Relaxed structures: Mg3Y3Zn2Al

One point defect at a time was put into Mg3Y3Zn2Al: Al-on-Mg antisite; Zn vacancy. The perfect cell has 27 atoms. Its lattice was held, and the atoms relaxed.

Mg3Y3Zn2Al (P31m), relaxed in r2SCAN:
{"group": "P31m", "cell": {"a": 7.64, "c": 4.11}, "sites": [["Al", "1a", 0, 0, 0.0001], ["Mg", "3c", 0, 0.2501, 0.5], ["Y", "3c", 0, 0.5846, 0], ["Zn", "2b", "1/3", "2/3", 0.5]]}

Mg3Y3Zn2Al (started in P31m), relaxed in PBEsol:
{"group": "P-62m", "cell": {"a": 7.577, "c": 4.063}, "sites": [["Al", "1b", 0, 0, 0.5], ["Mg", "3f", 0, 0.2533, 0], ["Y", "3g", 0, 0.5858, 0.5], ["Zn", "2c", "1/3", "2/3", 0]]}

A neutral Al-on-Mg antisite in Mg3Y3Zn2Al (P31m), 27-atom cell, relaxed in r2SCAN:
27
Lattice="3.82 -6.6164 -4.11 -7.6399 0 -4.11 3.82 6.6164 -4.11" pbc="T T T"
Al -0.025 0.043 -12.275
Mg -0.969 -1.663 -10.266
Mg 1.925 0.008 -10.266
Al -0.961 1.664 -10.284
Al -0.05 0.086 -8.272
Y -2.279 -3.882 -8.208
Y 1.565 -2.711 -8.236
Y -3.183 0.006 -8.241
Y 4.501 0.033 -8.208
Y 1.586 2.759 -8.241
Y -2.215 3.836 -8.187
Zn 0.003 -4.409 -6.2
Zn -3.846 -2.229 -6.16
Zn 3.817 -2.206 -6.2
Mg -0.963 -1.644 -6.204
Mg 1.906 0.012 -6.204
Zn 3.853 2.216 -6.16
Mg -5.74 -0.013 -6.136
Mg -0.951 1.648 -6.102
Zn -3.821 2.182 -6.131
Zn 0.021 4.4 -6.131
Mg 2.882 4.964 -6.136
Y 1.601 -2.773 -4.123
Y -3.164 -0.035 -4.101
Al 0.028 -0.048 -4.117
Y 1.612 2.723 -4.101
Mg -0.952 1.649 -2.115

A neutral Al-on-Mg antisite in Mg3Y3Zn2Al (P31m), 27-atom cell, relaxed in PBEsol:
27
Lattice="3.7884 -6.5617 -4.063 -7.5767 0 -4.063 3.7884 6.5617 -4.063" pbc="T T T"
Al -0.02 0.035 -12.131
Al -0.968 1.677 -10.17
Mg -0.972 -1.672 -10.144
Mg 1.934 0.006 -10.144
Al -0.052 0.09 -8.179
Y -2.27 -3.859 -8.113
Y 1.546 -2.679 -8.139
Y -3.15 0.01 -8.148
Y 4.477 0.036 -8.113
Y 1.566 2.733 -8.148
Y -2.199 3.809 -8.088
Zn 0.002 -4.372 -6.133
Zn -3.818 -2.212 -6.094
Zn 3.786 -2.188 -6.133
Mg -0.969 -1.647 -6.139
Mg -5.672 -0.016 -6.064
Mg 1.911 0.016 -6.139
Zn -3.79 2.163 -6.053
Zn 3.825 2.2 -6.094
Zn 0.022 4.364 -6.053
Mg 2.85 4.904 -6.064
Mg -0.954 1.653 -6.028
Y 1.582 -2.741 -4.084
Y -3.128 -0.04 -4.053
Al 0.028 -0.048 -4.071
Y 1.599 2.688 -4.053
Mg -0.953 1.65 -2.091

A neutral Zn vacancy in Mg3Y3Zn2Al (P31m), 27-atom cell, relaxed in r2SCAN:
{"group": "R3", "cell": {"a": 13.233, "c": 12.33}, "sites": [["Al", "9b", 0.0021, 0.3344, 0.6665], ["Mg", "9b", 0.1618, 0.4075, 0.1669], ["Mg", "9b", 0.1671, 0.4167, 0.4983], ["Mg", "9b", 0.1682, 0.4176, 0.8347], ["Y", "9b", 0.0559, 0.8639, 0.9992], ["Y", "9b", 0.0565, 0.8624, 0.6651], ["Y", "9b", 0.0578, 0.8634, 0.3358], ["Zn", "3a", 0, 0, 0.1732], ["Zn", "3a", 0, 0, 0.8274], ["Zn", "9b", 0.0002, 0.6668, 0.1667]]}

A neutral Zn vacancy in Mg3Y3Zn2Al (P31m), 27-atom cell, relaxed in PBEsol:
{"group": "R3", "cell": {"a": 13.123, "c": 12.189}, "sites": [["Al", "9b", 0.0014, 0.3335, 0.6665], ["Mg", "9b", 0.1648, 0.411, 0.1664], ["Mg", "9b", 0.1691, 0.4174, 0.4992], ["Mg", "9b", 0.1698, 0.4184, 0.8342], ["Y", "9b", 0.0569, 0.8626, 0.6657], ["Y", "9b", 0.0574, 0.8639, 0.9994], ["Y", "9b", 0.0584, 0.8632, 0.3349], ["Zn", "3a", 0, 0, 0.1708], ["Zn", "3a", 0, 0, 0.8299], ["Zn", "9b", 0.0001, 0.6672, 0.5]]}
